Crystal record: Pb2Cd2Se2TeS (P4/mmm)

This crystal was modelled from PbSnSeTe (P4/mmm) by making a 1 + 1 superlattice of Te and S (001) planes (on the ordered crystal's own axes), then replacing Sn by Cd.

GPAW relaxed the cell in PBEsol, with GPAW's PBE PAW data sets, plane waves to 550 eV, Gaussian smearing of 0.1 eV. A copy was also relaxed with the machine-learned potential PET-MAD-S 1.6 and PBE (VASP).

Computing times, on virtual CPUs of a shared server
Method | k-points | One run
PBEsol (GPAW) | 9×9×3 | 2.7 min on 2 CPUs
PBE (VASP) | 9×9×3 | not given
rSCAN (VASP) | 9×9×3 | not given
PET-MAD-S 1.6 | n/a | under 1 s on 1 CPU
One run is the wall time to compute the 8-atom cell from scratch, at fixed geometry with those k-points, plus any analysis of its bands, orbitals and charges, which differs between methods.

A machine-learned potential finds that this structure, once disturbed, distorts and gains at least 46 meV per atom. The density of states is a broadened average over interpolated bands, and can be 20% or more from the value at the Fermi level itself. The formation energy's elemental references include the S8 molecule.

The crystal is tetragonal (P4/mmm). Its primitive cell in fractional coordinates:
a, b, c = 4.205, 4.205, 11.738 Å; α, β, γ = 90°, 90°, 90°
Se 0 0 0.2486
Se 0 0 0.7514
Cd 0.5 0.5 0.2344
Cd 0.5 0.5 0.7656
S 0.5 0.5 0
Te 0.5 0.5 0.5
Pb 0 0 0
Pb 0 0 0.5

Property | PBEsol | PET-MAD-S 1.6 | PBE
Formation energy (eV/atom) | −0.376 | −0.537 | −0.401
Volume per atom (Å³) | 25.94 | 27.14 | 27.66
Density of states at E_F (states/eV per atom) | 0.18 | n/a | 0.18

It has no band gap in PBEsol.

At 0 K, PET-MAD-S 1.6 finds it unstable, with imaginary vibration at the zone centre (down to 41i cm⁻¹).